RbKMgCl4 (I4mm)

The starting structure is a calculated one from the Alexandria database (agm005055178).

How was it computed?
The geometry is from HSE06 (our DFT code, 420 eV cutoff) under symmetry constraints. Single-point runs followed with r2SCAN+D3(BJ)+SOC (our DFT code). Values from r2SCAN (our DFT code) follow a separate relaxation.

Computing times, on virtual CPUs of a shared AMD EPYC server
Method | k-points | One run
HSE06 (our DFT code) | 5×5×5 | 55 s on 2 CPUs
HSE06 (VASP) | 3×3×3 | not given
r2SCAN (our DFT code) | 5×5×5 | 49 s on 1 CPU
HLE17 (VASP) | 5×5×5 | not given
r2SCAN+D3(BJ)+SOC (our DFT code) | 5×5×5 | 2.2 min on 1 CPU
HSE12s (VASP) | 3×3×3 | not given
One run is the wall time to compute the 7-atom cell from scratch, at fixed geometry with those k-points, plus any analysis of its bands, orbitals and charges, which differs between methods. Semilocal runs correct the energies, forces and stresses of HSE06 (VASP) and HSE12s (VASP) for a coarse k-mesh, and a single run's time leaves them out.

Where are the atoms?
The crystal is tetragonal (I4mm). Its primitive cell in JSON:
{"lattice_angstrom": [[4.9999, 0.0, 0.0], [0.0, 4.9999, 0.0], [2.4999, -2.4999, 7.9965]], "species": ["Mg", "Cl", "Cl", "Cl", "Cl", "K", "Rb"], "fractional": [[0.3566, 0.6434, 0.2868], [0.5136, 0.4864, 0.9728], [0.201, 0.799, 0.598], [0.8546, 0.6454, 0.2907], [0.3546, 0.1454, 0.2907], [0.7155, 0.2845, 0.5689], [0.0001, 0.9999, 0.9999]]}

What is known of its stability?
At 0 K, PBEsol in our DFT code finds no imaginary vibration at the zone centre, though the machine-learned potential PET-OMat-S finds a vibration that is very soft or unstable.

What does the calculation predict?
Property | HSE06 | r2SCAN | r2SCAN+D3(BJ)+SOC
Band gap (eV) | 6.17 | 5.66 | 5.58
Formation energy (eV/atom) | −2.069 | −2.233 | n/a
Volume per atom (Å³) | 28.56 | 28.07 | n/a
Harmonic-mean electron mass (m_e) | n/a | 0.416 | 0.418
Harmonic-mean hole mass (m_e) | n/a | 2.36 | 2.43

In HSE06 the gap is indirect; the conduction edge is mainly Cl s and Mg s. HLE17 in the program VASP disagrees on the harmonic-mean hole mass, giving 3.20 m_e.